Crystal record: Mn2TiMoO6 (R3)

Mn2TiMoO6 was derived from Mn2TiVO6 (R3; itself made from CrVO3 by substitution) by replacing V by Mo.

PBE: plane-wave DFT, gave the structure
PET-OMat-S: machine-learned potential, relaxed for itself

Computing times, on virtual CPUs of a shared Intel Xeon (Granite Rapids) server
Method | k-points | One run
PBE | 8×8×8 | 2.9 min on 4 CPUs
HSE06 | 4×4×4 | 5.2 min on 2 CPUs
PET-OMat-S | n/a | under 1 s on 1 CPU
One run is the wall time to compute the 10-atom cell from scratch, at fixed geometry with those k-points, plus any analysis of its bands, orbitals and charges, which differs between methods.

The density of states is a broadened average over interpolated bands, and can be 20% or more from the value at the Fermi level itself. The formation energy's elemental references include antiferromagnetic fcc Mn. Bulk Mn2TiMoO6 was computed with one antiparallel order, which can lower its symmetry. At its relaxed geometry under PBE, the parallel order ends within 15 meV per magnetic atom, so the true order is left open.

Property | PBE | PET-OMat-S
Formation energy (eV/atom) | −1.978 | n/a
Spin moment per atom (μB) | 0.20 | n/a
Volume per atom (Å³) | 11.08 | 11.76
Bulk modulus (GPa) | n/a | 147
Density of states at E_F (states/eV per atom) | 0.36 | n/a

It has no band gap in PBE, and the states at the Fermi level are mainly Mo d and O p.

At 0 K, PET-OMat-S finds no imaginary vibration in a supercell of 80 atoms.

{"space_group": "R3 (No. 146, hexagonal axes)", "abc_angstrom": [5.164, 5.164, 14.39], "angles": [90, 90, 120], "sites": [["O", "9b", 0.0166, 0.3242, 0.2549], ["O", "9b", 0.6573, 0.0232, 0.0802], ["Ti", "3a", 0, 0, 0.6499], ["Mo", "3a", 0, 0, 0.3473], ["Mn", "3a", 0, 0, 0.8544], ["Mn", "3a", 0, 0, 0.1431]]}